Crystal record: HfPdNiAl (P63mc)

The starting structure is a calculated one from the Open Quantum Materials Database.

Structure relaxed by r2SCAN in our DFT code. Also run on that structure: the hybrid HSE06 (our DFT code). Relaxed separately: PBEsol (our DFT code) and the machine-learned potential PET-OMat-S.

Computing times, on virtual CPUs of a shared AMD EPYC server
Method | k-points | One run
r2SCAN (our DFT code) | 11×11×5 | 70 s on 1 CPU
r2SCAN (VASP) | 11×11×5 | not given
PBEsol (our DFT code) | 11×11×5 | 46 s on 1 CPU
r2SCAN+rVV10 (our DFT code) | 11×11×5 | 54 s on 1 CPU
OFR2 (VASP) | 11×11×5 | not given
HSE06 (our DFT code) | 10×10×5 | 1.6 min on 12 CPUs
PET-OMat-S | n/a | under 1 s on 1 CPU
One run is the wall time to compute the 8-atom cell from scratch, at fixed geometry with those k-points, plus any analysis of its bands, orbitals and charges, which differs between methods.

The properties listed below are for a state with no moment on Ni. HSE06 tends to make a metal's bands too wide and its moments too large, so a GGA is often nearer to measurement. The density of states is a broadened average over interpolated bands, and can be 20% or more from the value at the Fermi level itself.

The crystal is hexagonal, P63mc (No. 186), with a = 4.160 Å, c = 8.298 Å. Its sites are Al 2a (0, 0, 0.264); Ni 2b (1/3, 2/3, 0.335); Pd 2b (2/3, 1/3, 0.164); Hf 2b (2/3, 1/3, 0.500).

At 0 K, PBEsol finds no imaginary vibration at the zone centre.

Formation energy (eV/atom): r2SCAN gives −0.726, PBEsol gives −0.723, PET-OMat-S gives −0.717
Volume per atom (Å³): r2SCAN gives 15.55, PBEsol gives 15.34, PET-OMat-S gives 15.79
Bulk modulus (GPa): PBEsol gives 168, PET-OMat-S gives 147
Density of states at E_F (states/eV per atom): r2SCAN gives 0.55, HSE06 gives 0.45, PBEsol gives 0.59
Shear modulus (GPa): PBEsol gives 63, PET-OMat-S gives 56
Debye temperature from elasticity (K): PBEsol gives 337, PET-OMat-S gives 318
Highest phonon at Γ (cm⁻¹): PBEsol gives 342, PET-OMat-S gives 327

It has no band gap in r2SCAN. It has none in HSE06 either.